Li2NbOsO6 (R-3)

The starting structure is that of LiOsO3 (R-3c), with half of the Os replaced by Nb in one ordered arrangement.

We optimised the atoms and lattice with plane-wave PBEsol in VASP, keeping the symmetry. For comparison we relaxed it with the machine-learned potential MACE-MPA-0.

Computing times, on virtual CPUs of a shared server
Method | k-points | One run
PBEsol (VASP) | 7×7×7 | 6 min on 2 CPUs
MACE-MPA-0 | n/a | under 1 s on 1 CPU
One run is the wall time to compute the 10-atom cell from scratch, at fixed geometry with those k-points, plus any analysis of its bands, orbitals and charges, which differs between methods.

The density of states is a broadened average over interpolated bands, and can be 20% or more from the value at the Fermi level itself. PBEsol often misses the gap of magnetic compounds like this one. The spins were started parallel, and another order may lie lower.

data_Li2NbOsO6
_symmetry_space_group_name_H-M 'R-3'
_symmetry_Int_Tables_number 148
_cell_length_a 5.135
_cell_length_b 5.135
_cell_length_c 13.611
_cell_angle_alpha 90
_cell_angle_beta 90
_cell_angle_gamma 120
loop_
_atom_site_label
_atom_site_fract_x
_atom_site_fract_y
_atom_site_fract_z
Li1 0 0 0.2769
O1 0.0005 0.3846 0.2525
Nb1 0 0 0.5
Os1 0 0 0

Property | Method and value
Formation energy (eV/atom) | PBEsol gives −1.991, MACE-MPA-0 gives −2.024
Spin moment per atom (μB) | PBEsol gives 0.18
Volume per atom (Å³) | PBEsol gives 10.36, MACE-MPA-0 gives 10.83
Bulk modulus (GPa) | MACE-MPA-0 gives 129
Density of states at E_F (states/eV per atom) | PBEsol gives 0.47

It has no band gap in PBEsol, and the states at the Fermi level are mainly Os d and O p.

At 0 K, MACE-MPA-0 finds no imaginary vibration in a supercell of 80 atoms.